Relaxed structures: BaZrO3

One point defect at a time was put into BaZrO3: O vacancy; Li interstitial. The perfect cell has 40 atoms. Its lattice was held, and the atoms relaxed.

A neutral O vacancy in BaZrO3 (Pm-3m), 40-atom cell, spin-polarized, relaxed in PBE (Quantum ESPRESSO):
{"group": "P4/mmm", "cell": {"a": 8.455, "c": 8.455}, "sites": [["Ba", "4j", 0.2513, 0.2513, 0], ["Ba", "4k", 0.2538, 0.2538, 0.5], ["O", "1b", 0, 0, 0.5], ["O", "1c", 0.5, 0.5, 0], ["O", "1d", 0.5, 0.5, 0.5], ["O", "2e", 0, 0.5, 0.5], ["O", "2f", 0, 0.5, 0], ["O", "8s", 0, 0.248, 0.2443], ["O", "8t", 0.2499, 0.5, 0.252], ["Zr", "2g", 0, 0, 0.255], ["Zr", "2h", 0.5, 0.5, 0.2494], ["Zr", "4i", 0, 0.5, 0.249]]}

A neutral Li interstitial in BaZrO3 (Pm-3m), 40-atom cell, relaxed in PBE (Quantum ESPRESSO):
{"group": "P4/mmm", "cell": {"a": 8.455, "c": 8.455}, "sites": [["Ba", "2g", 0, 0, 0.291], ["Ba", "2h", 0.5, 0.5, 0.2501], ["Ba", "4i", 0, 0.5, 0.2524], ["Li", "1a", 0, 0, 0], ["O", "4l", 0, 0.2348, 0], ["O", "4m", 0, 0.2495, 0.5], ["O", "4n", 0.2435, 0.5, 0], ["O", "4o", 0.2511, 0.5, 0.5], ["O", "8r", 0.2506, 0.2506, 0.2502], ["Zr", "4j", 0.2497, 0.2497, 0], ["Zr", "4k", 0.2535, 0.2535, 0.5]]}
